Relaxed structures: HfPtSi

One point defect at a time was put into HfPtSi: Hf vacancy; Pt vacancy. The perfect cell has 24 atoms. Its lattice was held, and the atoms relaxed.

A neutral Hf vacancy in HfPtSi (Pnma), 24-atom cell, relaxed in PBEsol (VASP):
23
Lattice="-6.5181 3.8695 0 6.5181 3.8695 0 0 -3.8695 -7.4926" pbc="T T T"
Pt -2.266 0.93 -7.019
Pt 4.252 1.005 -7.019
Si 1.809 0.92 -6.505
Si -4.709 1.015 -6.505
Hf -0.153 2.902 -6.182
Hf -0.142 -0.967 -6.131
Hf 3.098 2.902 -5.058
Si 4.922 0.931 -4.687
Si -1.596 1.004 -4.687
Pt 0.942 1.007 -4.218
Pt 0.942 4.797 -4.218
Pt -1.055 2.902 -3.287
Pt -0.943 -0.967 -3.244
Si -4.966 2.902 -2.952
Si 1.532 2.902 -2.818
Hf -3.101 0.973 -2.441
Hf 3.417 0.962 -2.441
Hf 0.186 0.937 -1.304
Hf 0.186 4.867 -1.304
Si -1.708 2.902 -0.922
Si 4.76 2.902 -0.916
Pt -4.246 2.902 -0.483
Pt 2.267 2.902 -0.497

A neutral Pt vacancy in HfPtSi (Pnma), 24-atom cell, relaxed in PBEsol (VASP):
23
Lattice="-6.5181 3.8695 0 6.5181 3.8695 0 0 -3.8695 -7.4926" pbc="T T T"
Pt 4.217 0.967 -7.004
Si -4.735 0.967 -6.601
Si 1.668 0.967 -6.594
Hf -0.154 -0.99 -6.143
Hf -0.154 2.925 -6.143
Hf -3.412 2.884 -5.103
Hf 3.106 2.92 -5.103
Si -1.556 0.967 -4.794
Si 4.968 0.967 -4.647
Pt 0.991 0.967 -4.221
Pt 0.939 4.837 -4.225
Pt -0.95 -0.939 -3.251
Pt -0.95 2.874 -3.251
Si -4.958 2.887 -2.828
Si 1.561 2.918 -2.828
Hf -3.05 0.967 -2.41
Hf 3.439 0.967 -2.417
Hf 0.153 0.967 -1.339
Hf 0.106 4.837 -1.339
Si 4.757 2.799 -0.855
Si -1.761 3.005 -0.855
Pt -4.215 2.902 -0.477
Pt 2.303 2.902 -0.477
